Tetragonal La4Mn2FeCoSn4 from first principles

This crystal was modelled from La2MnCoSn2 (P-4m2; itself made from LaFeSi by substitution) by replacing 50% of the Co by Fe in an ordered pattern.

VASP relaxed the cell in PBE, with PBE PAW potentials (Mn_pv, Fe, Co, Sn_d, La), a 500 eV cutoff, Gaussian smearing of 0.1 eV. A copy was also relaxed with the machine-learned potential MACE-MPA-0.

Computing times, on virtual CPUs of a shared server
Method | k-points | One run
PBE (VASP) | 6×6×6 | 9.2 min on 16 CPUs
MACE-MPA-0 | n/a | under 1 s on 1 CPU
One run is the wall time to compute the 12-atom cell from scratch, at fixed geometry with those k-points, plus any analysis of its bands, orbitals and charges, which differs between methods.

A machine-learned potential finds that this structure, once disturbed, distorts and gains at least 6 meV per atom. The density of states is a broadened average over interpolated bands, and can be 20% or more from the value at the Fermi level itself. The formation energy's elemental references include antiferromagnetic fcc Mn. The spins were started parallel, and another order may lie lower.

The crystal is tetragonal (I-42m). Its primitive cell in extended XYZ format, in Å:
12
Lattice="-4.6207 4.6207 0 -4.6207 -4.6207 0 4.6207 0 7.1105" pbc="T T T"
Mn 0 0 0
Mn -4.621 0 0
Fe -2.31 -2.31 0
Co -2.31 2.31 0
Sn -6.931 0.002 1.458
Sn -2.31 -0.002 1.458
Sn -0.002 2.31 5.652
Sn 0.002 -2.31 5.652
La 2.31 0.044 4.964
La -2.31 -0.044 4.964
La -4.664 -2.31 2.147
La -4.577 2.31 2.147

Property | PBE | MACE-MPA-0
Formation energy (eV/atom) | −0.370 | −0.393
Spin moment per atom (μB) | 0.85 | n/a
Volume per atom (Å³) | 25.30 | 25.52
Bulk modulus (GPa) | n/a | 52
Density of states within 0.4 eV of E_F (states/eV per atom) | 1.13 | n/a

It has no band gap in PBE, and the states at the Fermi level are mainly Fe d, Mn d and Co d. PBE in the program GPAW has no result, as it didn't converge within the allowed steps.

At 0 K, MACE-MPA-0 finds no imaginary vibration in a supercell of 48 atoms.